Relaxed structures: InAl3Sb4

The amount of As in InAl3Sb4 was varied, by putting it in place of one Sb atom in cells of 32, 16 and 8 atoms. In each cell the atoms and the lattice relaxed.

InAl3Sb4 (I-42m), relaxed in HSE06 (our DFT code):
{"group": "I-42m", "cell": {"a": 6.26, "c": 12.508}, "sites": [["Al", "2a", 0, 0, 0], ["Al", "4d", 0, 0.5, 0.25], ["In", "2b", 0, 0, 0.5], ["Sb", "8i", 0.2396, 0.2396, 0.1292]]}

InAl3Sb4 (I-42m), relaxed in r2SCAN+D3(BJ) (VASP):
{"group": "I-42m", "cell": {"a": 6.242, "c": 12.472}, "sites": [["Al", "2a", 0, 0, 0], ["Al", "4d", 0, 0.5, 0.25], ["In", "2b", 0, 0, 0.5], ["Sb", "8i", 0.2395, 0.2395, 0.1292]]}

As substituting for Sb in InAl3Sb4 (I-42m), 6.25% As, relaxed in HSE06 (our DFT code):
32
Lattice="6.2334 -6.2334 0 6.2367 6.2367 0.0049 -6.2302 0.0032 12.4216" pbc="T T T"
Al 6.255 0.021 0.047
In 9.33 3.097 0.057
Sb 4.738 -4.78 1.637
Sb 1.453 -1.495 1.637
Sb 7.765 -1.494 1.635
Sb 4.74 1.532 1.635
Al 6.239 -3.123 3.103
Al 3.111 0.005 3.103
Al 9.423 -0.08 3.198
Al 6.153 3.19 3.198
Sb 4.613 -1.621 4.61
Sb 1.63 1.63 4.612
Sb 7.857 1.624 4.6
As 4.614 4.614 4.606
In -0.06 -0.06 6.131
Al 3.199 3.199 6.116
Al 3.109 -3.125 6.211
In 6.242 0.009 6.223
Sb 1.596 -1.617 7.793
Sb -1.617 1.596 7.793
Sb 4.613 1.672 7.787
Sb 1.672 4.613 7.787
Al -0.009 -3.103 9.333
Al -3.103 -0.009 9.333
Al 3.106 0.028 9.274
Al 0.028 3.106 9.274
Sb 1.496 -4.738 10.815
Sb 4.748 -1.485 10.762
Sb 1.499 1.499 10.821
Sb -1.492 -1.492 10.88
In 3.131 -3.103 12.402
Al 6.229 -0.004 12.413

As substituting for Sb in InAl3Sb4 (I-42m), 6.25% As, relaxed in PBEsol (our DFT code):
32
Lattice="6.2206 -6.2206 0 6.2237 6.2237 0.0046 -6.2175 0.0031 12.3788" pbc="T T T"
Al 6.243 0.023 0.051
In 9.308 3.087 0.06
Sb 4.727 -4.772 1.632
Sb 1.449 -1.494 1.632
Sb 7.753 -1.492 1.63
Sb 4.729 1.532 1.63
Al 6.226 -3.116 3.091
Al 3.104 0.005 3.091
Al 9.406 -0.083 3.19
Al 6.138 3.185 3.19
Sb 4.605 -1.616 4.595
Sb 1.626 1.626 4.598
Sb 7.84 1.619 4.58
As 4.607 4.607 4.591
In -0.06 -0.06 6.109
Al 3.195 3.195 6.091
Al 3.101 -3.119 6.189
In 6.231 0.01 6.202
Sb 1.589 -1.614 7.765
Sb -1.614 1.589 7.765
Sb 4.604 1.67 7.759
Sb 1.67 4.604 7.759
Al 3.098 0.029 9.239
Al 0.029 3.098 9.239
Al -0.011 -3.095 9.303
Al -3.095 -0.011 9.303
Sb 4.737 -1.483 10.719
Sb 1.493 -4.727 10.778
Sb 1.496 1.496 10.783
Sb -1.491 -1.491 10.851
In 3.125 -3.095 12.356
Al 6.215 -0.005 12.368

As substituting for Sb in InAl3Sb4 (I-42m), 6.25% As, relaxed in r2SCAN (our DFT code):
32
Lattice="6.2414 -6.2414 0 6.2449 6.2449 0.005 -6.2381 0.0033 12.4351" pbc="T T T"
Al 6.264 0.022 0.048
In 9.341 3.1 0.059
Sb 4.745 -4.788 1.641
Sb 1.453 -1.497 1.641
Sb 7.775 -1.495 1.639
Sb 4.747 1.534 1.639
Al 6.247 -3.127 3.106
Al 3.115 0.006 3.106
Al 9.437 -0.083 3.204
Al 6.159 3.196 3.204
Sb 4.618 -1.624 4.614
Sb 1.634 1.634 4.617
Sb 7.868 1.627 4.604
As 4.619 4.619 4.61
In -0.06 -0.06 6.137
Al 3.206 3.206 6.12
Al 3.112 -3.129 6.217
In 6.251 0.009 6.23
Sb 1.598 -1.62 7.802
Sb -1.62 1.598 7.802
Sb 4.619 1.676 7.795
Sb 1.676 4.619 7.795
Al -0.009 -3.107 9.343
Al -3.107 -0.009 9.343
Al 3.11 0.029 9.283
Al 0.029 3.11 9.283
Sb 1.497 -4.745 10.827
Sb 4.755 -1.486 10.771
Sb 1.5 1.5 10.832
Sb -1.494 -1.494 10.894
In 3.135 -3.106 12.415
Al 6.237 -0.004 12.427

As substituting for Sb in InAl3Sb4 (I-42m), 12.5% As, relaxed in HSE06 (our DFT code):
16
Lattice="3.1076 3.1076 6.1905 -3.0974 -3.0974 6.1804 6.2023 -6.2023 0" pbc="T T T"
In 3.091 -3.111 0.032
Sb 4.744 -4.746 1.597
Sb 1.456 -1.458 1.597
Al 3.183 -6.287 3.15
Al 6.207 -3.104 3.091
Al -0.084 -3.019 3.15
Al 3.098 0.005 3.091
Sb 1.615 -4.587 4.581
As -1.614 -1.614 4.577
Sb 4.591 -1.611 4.59
Sb 1.625 1.625 4.595
Al -3.023 -3.023 6.093
In -0.058 -0.058 6.11
Al 3.11 -3.092 6.207
Sb 4.622 -4.599 7.786
Sb 1.603 -1.58 7.786

As substituting for Sb in InAl3Sb4 (I-42m), 12.5% As, relaxed in PBEsol (our DFT code):
16
Lattice="3.0999 3.0999 6.1715 -3.0902 -3.0902 6.1619 6.1892 -6.1892 0" pbc="T T T"
In 3.084 -3.105 0.033
Sb 4.733 -4.738 1.592
Sb 1.451 -1.456 1.592
Al 3.178 -6.275 3.143
Al 6.193 -3.098 3.081
Al -0.085 -3.011 3.143
Al 3.091 0.004 3.081
Sb 1.611 -4.578 4.566
As -1.608 -1.608 4.564
Sb 4.581 -1.608 4.576
Sb 1.62 1.62 4.582
Al -3.014 -3.014 6.072
In -0.058 -0.058 6.09
Al 3.103 -3.086 6.189
Sb 4.615 -4.59 7.763
Sb 1.599 -1.574 7.763

As substituting for Sb in InAl3Sb4 (I-42m), 12.5% As, relaxed in r2SCAN (our DFT code):
16
Lattice="3.1114 3.1114 6.197 -3.101 -3.101 6.1866 6.2096 -6.2096 0" pbc="T T T"
In 3.094 -3.115 0.033
Sb 4.751 -4.754 1.6
Sb 1.456 -1.459 1.6
Al 6.215 -3.108 3.094
Al 3.102 0.005 3.094
Al 3.189 -6.297 3.155
Al -0.087 -3.021 3.155
Sb 1.618 -4.592 4.585
As -1.617 -1.617 4.581
Sb 4.596 -1.614 4.594
Sb 1.628 1.628 4.599
Al -3.025 -3.025 6.097
In -0.058 -0.058 6.115
Al 3.114 -3.096 6.213
Sb 4.627 -4.604 7.795
Sb 1.606 -1.582 7.795

As substituting for Sb in InAl3Sb4 (I-42m), 25% As, relaxed in HSE06 (our DFT code):
8
Lattice="6.1416 0.0064 0.0097 -0.0064 -6.1416 -0.0097 3.0578 -3.0773 -6.1249" pbc="T T T"
Sb 7.735 -7.743 -4.539
Sb 4.527 -4.536 -4.539
Al 2.975 -6.068 -3.012
Al 6.208 -3.154 -3.002
As 1.462 -4.673 -1.592
Sb 4.668 -1.468 -1.579
Al 0.071 -6.064 -0.078
In 2.995 -3.141 -0.044

As substituting for Sb in InAl3Sb4 (I-42m), 25% As, relaxed in PBEsol (our DFT code):
8
Lattice="6.1272 0.0058 0.0092 -0.0058 -6.1272 -0.0092 3.0515 -3.0699 -6.1082" pbc="T T T"
Sb 7.717 -7.726 -4.527
Sb 4.516 -4.525 -4.527
Al 2.967 -6.053 -3.002
Al 6.195 -3.149 -2.993
As 1.461 -4.66 -1.587
Sb 4.656 -1.466 -1.577
Al 0.073 -6.048 -0.08
In 2.988 -3.134 -0.043

As substituting for Sb in InAl3Sb4 (I-42m), 25% As, relaxed in r2SCAN (our DFT code):
8
Lattice="6.1475 0.0066 0.01 -0.0066 -6.1475 -0.01 3.0605 -3.0804 -6.1301" pbc="T T T"
Sb 7.743 -7.752 -4.542
Sb 4.53 -4.539 -4.542
Al 2.975 -6.072 -3.013
Al 6.216 -3.159 -3.003
As 1.462 -4.679 -1.595
Sb 4.673 -1.468 -1.582
Al 0.073 -6.068 -0.08
In 2.997 -3.144 -0.044

As substituting for Sb in InAl3Sb4 (I-42m), 25% As, relaxed in r2SCAN+D3(BJ) (VASP):
8
Lattice="6.1212 0.0069 0.01 -0.0069 -6.1212 -0.01 3.0472 -3.0672 -6.1033" pbc="T T T"
Sb 7.709 -7.719 -4.522
Sb 4.51 -4.519 -4.522
Al 2.96 -6.045 -2.998
Al 6.191 -3.147 -2.988
As 1.455 -4.659 -1.589
Sb 4.653 -1.462 -1.575
Al 0.074 -6.04 -0.082
In 2.983 -3.131 -0.044
